Computed properties of ZnPdB (P4/mmm)

ZnPdB was derived from Ag2B (Pnnm; itself made from Pd2B by substitution) by replacing Ag by In, then replacing In by Zn, then making a 2 + 2 superlattice of Zn and Pd (001) planes.

Method
We optimised the atoms and lattice with plane-wave PBE in VASP, keeping the symmetry. For comparison we relaxed it with the machine-learned potential PET-MAD-S 1.6.

Computing times, on virtual CPUs of a shared server
Method | k-points | One run
PBE (VASP) | 8×8×3 | not given
SCAN (GPAW) | 8×8×3 | 16 min on 6 CPUs
PET-MAD-S 1.6 | n/a | under 1 s on 1 CPU
One run is the wall time to compute the 12-atom cell from scratch, at fixed geometry with those k-points, plus any analysis of its bands, orbitals and charges, which differs between methods.

The density of states is a broadened average over interpolated bands, and can be 20% or more from the value at the Fermi level itself.

Structure
Tetragonal, P4/mmm (No. 123), with a = 3.793 Å, c = 10.618 Å
B 2g (0, 0, 0.2356), 1c (1/2, 1/2, 0), 1d (1/2, 1/2, 1/2)
Pd 4i (0, 1/2, 0.1275)
Zn 4i (0, 1/2, 0.3773)

Properties
Property | PBE | PET-MAD-S 1.6
Formation energy (eV/atom) | 0.116 | 0.089
Volume per atom (Å³) | 12.73 | 12.41
Bulk modulus (GPa) | n/a | 169
Density of states within 0.4 eV of E_F (states/eV per atom) | 0.31 | n/a

It has no band gap in PBE.

Stability
At 0 K, PET-MAD-S 1.6 finds no imaginary vibration in a supercell of 48 atoms. In PBE it is unstable against its elements.